Relaxed structures: NbMn8Ru3

In NbMn8Ru3, every Ru atom was replaced by Fe or Co. Each began in the structure of NbMn8Ru3, and the atoms and the lattice relaxed within its symmetry.

NbMn8Fe3 (P3m1), spin-polarized, relaxed in r2SCAN (doubtful):
{"group": "P3m1", "cell": {"a": 5.023, "c": 7.55}, "sites": [["Fe", "1a", 0, 0, 0.6196], ["Fe", "1c", "2/3", "1/3", 0.1308], ["Fe", "1c", "2/3", "1/3", 0.4964], ["Mn", "1b", "1/3", "2/3", 0.0646], ["Mn", "1b", "1/3", "2/3", 0.5671], ["Mn", "3d", 0.162, 0.3239, 0.3163], ["Mn", "3d", 0.5054, 0.0109, 0.8111], ["Nb", "1a", 0, 0, 0.9924]]}

NbMn8Co3 (P3m1), spin-polarized, relaxed in r2SCAN (doubtful):
{"group": "P3m1", "cell": {"a": 4.931, "c": 7.581}, "sites": [["Co", "1a", 0, 0, 0.6394], ["Co", "1c", "2/3", "1/3", 0.1148], ["Co", "1c", "2/3", "1/3", 0.5186], ["Mn", "1b", "1/3", "2/3", 0.0616], ["Mn", "1b", "1/3", "2/3", 0.5644], ["Mn", "3d", 0.1642, 0.3284, 0.3111], ["Mn", "3d", 0.5042, 0.0084, 0.8115], ["Nb", "1a", 0, 0, 0.9865]]}

NbMn8Fe3 (P3m1), held on the lattice of NbMn8Ru3, spin-polarized, relaxed in PBEsol (doubtful):
{"group": "P3m1", "cell": {"a": 4.621, "c": 7.569}, "sites": [["Fe", "1a", 0, 0, 0.623], ["Fe", "1c", "2/3", "1/3", 0.1449], ["Fe", "1c", "2/3", "1/3", 0.4916], ["Mn", "1b", "1/3", "2/3", 0.0614], ["Mn", "1b", "1/3", "2/3", 0.5639], ["Mn", "3d", 0.1605, 0.3209, 0.3173], ["Mn", "3d", 0.5089, 0.0178, 0.8052], ["Nb", "1a", 0, 0, 0.0006]]}

NbMn8Fe3 (P3m1), held on the lattice of NbMn8Ru3, spin-polarized, relaxed in r2SCAN (doubtful):
{"group": "P3m1", "cell": {"a": 4.642, "c": 7.591}, "sites": [["Fe", "1a", 0, 0, 0.616], ["Fe", "1c", "2/3", "1/3", 0.1334], ["Fe", "1c", "2/3", "1/3", 0.5013], ["Mn", "1b", "1/3", "2/3", 0.0648], ["Mn", "1b", "1/3", "2/3", 0.5648], ["Mn", "3d", 0.1626, 0.3252, 0.3167], ["Mn", "3d", 0.505, 0.0101, 0.8078], ["Nb", "1a", 0, 0, 0.999]]}
